Relaxed structures: TaCr2

One point defect at a time was put into TaCr2: Cr vacancy (site 1 of 2); Ta vacancy; H interstitial. The perfect cell has 36 atoms. Its lattice was held, and the atoms relaxed.

TaCr2 (P63/mmc), relaxed in PBEsol:
{"group": "P6_3/mmc", "cell": {"a": 4.839, "c": 7.965}, "sites": [["Cr", "2a", 0, 0, 0], ["Cr", "6h", 0.1699, 0.3398, 0.75], ["Ta", "4f", "1/3", "2/3", 0.0601]]}

A neutral Cr vacancy (site 1 of 2) in TaCr2 (P63/mmc), 36-atom cell, relaxed in PBEsol:
{"group": "Amm2", "cell": {"a": 7.965, "b": 14.516, "c": 8.381}, "sites": [["Cr", "2a", 0, 0, 0.1695], ["Cr", "4c", 0.2582, 0, 0.9957], ["Cr", "4d", 0, 0.0826, 0.4152], ["Cr", "4d", 0, 0.084, 0.9146], ["Cr", "4d", 0, 0.1676, 0.668], ["Cr", "4d", 0, 0.2484, 0.9155], ["Cr", "4e", 0.5, 0.0789, 0.5959], ["Cr", "4e", 0.5, 0.0841, 0.0781], ["Cr", "4e", 0.5, 0.1656, 0.3303], ["Cr", "4e", 0.5, 0.2493, 0.0843], ["Cr", "8f", 0.2543, 0.1659, 0.5018], ["Ta", "4c", 0.1866, 0, 0.6657], ["Ta", "4c", 0.3123, 0, 0.3342], ["Ta", "8f", 0.1903, 0.1654, 0.1664], ["Ta", "8f", 0.3083, 0.1688, 0.8332]]}

A neutral Ta vacancy in TaCr2 (P63/mmc), 36-atom cell, relaxed in PBEsol:
{"group": "P31m", "cell": {"a": 8.381, "c": 7.965}, "sites": [["Cr", "3c", 0, 0.162, 0.249], ["Cr", "3c", 0, 0.3337, 0.4999], ["Cr", "3c", 0, 0.3351, 0.9993], ["Cr", "3c", 0, 0.5039, 0.7508], ["Cr", "6d", 0.1638, 0.832, 0.7486], ["Cr", "6d", 0.1674, 0.5041, 0.251], ["Ta", "1a", 0, 0, 0.9311], ["Ta", "2b", "1/3", "2/3", 0.5609], ["Ta", "2b", "1/3", "2/3", 0.9409], ["Ta", "3c", 0, 0.6683, 0.0612], ["Ta", "3c", 0, 0.6769, 0.4425]]}

A neutral H interstitial in TaCr2 (P63/mmc), 36-atom cell, relaxed in PBEsol:
{"group": "Amm2", "cell": {"a": 7.965, "b": 14.516, "c": 8.381}, "sites": [["Cr", "2a", 0, 0, 0.17], ["Cr", "2b", 0.5, 0, 0.8303], ["Cr", "4c", 0.2516, 0, 0.001], ["Cr", "4d", 0, 0.0816, 0.4147], ["Cr", "4d", 0, 0.0875, 0.9203], ["Cr", "4d", 0, 0.1683, 0.6687], ["Cr", "4d", 0, 0.2486, 0.9143], ["Cr", "4e", 0.5, 0.0818, 0.5831], ["Cr", "4e", 0.5, 0.0853, 0.0843], ["Cr", "4e", 0.5, 0.167, 0.3295], ["Cr", "4e", 0.5, 0.2487, 0.0847], ["Cr", "8f", 0.2503, 0.1666, 0.4995], ["H", "2a", 0, 0, 0.7854], ["Ta", "4c", 0.1973, 0, 0.6621], ["Ta", "4c", 0.3107, 0, 0.3312], ["Ta", "8f", 0.1903, 0.1669, 0.1664], ["Ta", "8f", 0.3103, 0.1664, 0.833]]}
